Relaxed structures: WN

The crystal structure of WN was changed from WC type to Pnma or rocksalt. The composition was held, and the atoms and the lattice relaxed within each structure's symmetry.

WN (Pnma), relaxed in PBEsol (VASP):
{"group": "Pnma", "cell": {"a": 5.742, "b": 2.831, "c": 4.921}, "sites": [["N", "4c", 0.2392, 0.75, 0.4168], ["W", "4c", 0.0008, 0.25, 0.2374]]}

WN (Pnma), relaxed in LDA (GPAW):
{"group": "Pnma", "cell": {"a": 5.681, "b": 2.806, "c": 4.878}, "sites": [["N", "4c", 0.2398, 0.75, 0.4168], ["W", "4c", 0.0008, 0.25, 0.2379]]}

WN (Pnma), relaxed in OFR2 (VASP):
{"group": "Pnma", "cell": {"a": 5.747, "b": 2.843, "c": 4.963}, "sites": [["N", "4c", 0.2337, 0.75, 0.4174], ["W", "4c", 0.0006, 0.75, 0.7696]]}

WN (Fm-3m), unstable to distortion according to a learned potential, relaxed in PBEsol (VASP):
{"group": "Fm-3m", "cell": {"a": 4.317}, "sites": [["N", "4b", 0, 0, 0.5], ["W", "4a", 0, 0, 0]]}

WN (Fm-3m), unstable to distortion according to a learned potential, relaxed in OFR2 (VASP):
{"group": "Fm-3m", "cell": {"a": 4.334}, "sites": [["N", "4b", 0, 0, 0.5], ["W", "4a", 0, 0, 0]]}
